Computed properties of Au2CdHfSn2 (R3m)

The starting structure is that of ScAuSn (F-43m), with Sc replaced by equal parts of Cd and Hf in one ordered arrangement.

VASP relaxed the cell in PBE, with PBE PAW potentials (Cd, Sn_d, Hf_pv, Au), a 450 eV cutoff, Gaussian smearing of 0.1 eV. A copy was also relaxed with the machine-learned potential PET-OMAD-S.

Computing times, on virtual CPUs of a shared server
Method | k-points | One run
PBE (VASP) | 9×9×9 | 3.3 min on 1 CPU
PET-OMAD-S | n/a | under 1 s on 1 CPU
One run is the wall time to compute the 6-atom cell from scratch, at fixed geometry with those k-points, plus any analysis of its bands, orbitals and charges, which differs between methods.

The density of states is a broadened average over interpolated bands, and can be 20% or more from the value at the Fermi level itself.

data_Au2CdHfSn2
_symmetry_space_group_name_H-M 'R3m'
_symmetry_Int_Tables_number 160
_cell_length_a 4.599
_cell_length_b 4.599
_cell_length_c 23.207
_cell_angle_alpha 90
_cell_angle_beta 90
_cell_angle_gamma 120
loop_
_atom_site_label
_atom_site_fract_x
_atom_site_fract_y
_atom_site_fract_z
Cd1 0 0 0.2482
Sn1 0 0 0.0003
Sn2 0 0 0.5015
Hf1 0 0 0.7495
Au1 0 0 0.1211
Au2 0 0 0.6294

At 0 K, PET-OMAD-S finds no imaginary vibration in a supercell of 48 atoms.

Property | Method and value
Formation energy (eV/atom) | PBE gives −0.259, PET-OMAD-S gives −0.284
Volume per atom (Å³) | PBE gives 23.61, PET-OMAD-S gives 22.45
Bulk modulus (GPa) | PET-OMAD-S gives 97
Density of states at E_F (states/eV per atom) | PBE gives 0.24

It has no band gap in PBE.